CoPtSi4 (P4/mmm)

This crystal was built from CoNiSi4 (P4/mmm; itself made from NiSi2 by substitution) by replacing Ni by Pt.

The geometry is from PBEsol (GPAW, 650 eV cutoff) under symmetry constraints. Values from the machine-learned potential PET-OMat-S follow a separate relaxation.

Computing times, on virtual CPUs of a shared server
Method | k-points | One run
PBEsol (GPAW) | 10×10×7 | 2.6 min on 2 CPUs
revTPSS (VASP) | 10×10×7 | not given
PET-OMat-S | n/a | under 1 s on 1 CPU
One run is the wall time to compute the 6-atom cell from scratch, at fixed geometry with those k-points, plus any analysis of its bands, orbitals and charges, which differs between methods.

The density of states is a broadened average over interpolated bands, and can be 20% or more from the value at the Fermi level itself. The properties listed below are for a state with no moment on Co.

Tetragonal, P4/mmm (No. 123), with a = 3.832 Å, c = 5.789 Å
Si 4i (0, 1/2, 0.226)
Co 1a (0, 0, 0)
Pt 1d (1/2, 1/2, 1/2)

Property | PBEsol | PET-OMat-S
Formation energy (eV/atom) | −0.540 | −0.461
Volume per atom (Å³) | 14.16 | 14.41
Bulk modulus (GPa) | n/a | 151
Density of states at E_F (states/eV per atom) | 0.21 | n/a
Highest phonon at Γ (cm⁻¹) | n/a | 388

It has no band gap in PBEsol.

At 0 K, PBEsol in the program VASP finds no imaginary vibration at the zone centre.